Crystal record: BeAg2SnS4 (I-4)

The starting structure is a calculated one from the Alexandria database (agm004786253).

How was it computed?
Structure relaxed by r2SCAN in our DFT code. Also run on that structure: the hybrid HSE06 (our DFT code). Relaxed separately: PBEsol (our DFT code).

Computing times, on virtual CPUs of a shared AMD EPYC server
Method | k-points | One run
r2SCAN (our DFT code) | 7×7×7 | 2 min on 1 CPU
PBEsol (our DFT code) | 7×7×7 | 58 s on 1 CPU
mBJ (VASP) | 7×7×7 | not given
HSE06 (our DFT code) | 4×4×4 | 56 s on 2 CPUs
B1WC (VASP) | 4×4×4 | not given
One run is the wall time to compute the 8-atom cell from scratch, at fixed geometry with those k-points, plus any analysis of its bands, orbitals and charges, which differs between methods.

The formation energy's elemental references include the S8 molecule.

Where are the atoms?
{"space_group": "I-4 (No. 82)", "abc_angstrom": [5.733, 5.733, 10.324], "angles": [90, 90, 90], "sites": [["Be", "2b", 0, 0, 0.5], ["S", "8g", 0.208, 0.2273, 0.3867], ["Ag", "2a", 0, 0, 0], ["Ag", "2d", 0.5, 0, 0.25], ["Sn", "2c", 0, 0.5, 0.25]]}

Be has 4 S at 2.12 Å; Ag has 4 S at 2.55 to 2.57 Å; Sn has 4 S at 2.42 Å.

What does the calculation predict?
Band gap (eV): r2SCAN gives 1.41, HSE06 gives 2.08, PBEsol gives 0.85
Formation energy (eV/atom): r2SCAN gives −0.565, PBEsol gives −0.465
Volume per atom (Å³): r2SCAN gives 21.21, PBEsol gives 20.56
Mean static permittivity: r2SCAN gives 9.5
Bulk modulus (GPa): PBEsol gives 71
Harmonic-mean electron mass (m_e): r2SCAN gives 0.212, PBEsol gives 0.157

In r2SCAN the gap is direct; the valence edge is mainly S p and Ag d; the conduction edge is mainly S s, S p and Sn s. AK13 in the program VASP disagrees on the harmonic-mean electron mass, giving 0.418 m_e.

What is known of its stability?
At 0 K, r2SCAN finds no imaginary vibration at the zone centre.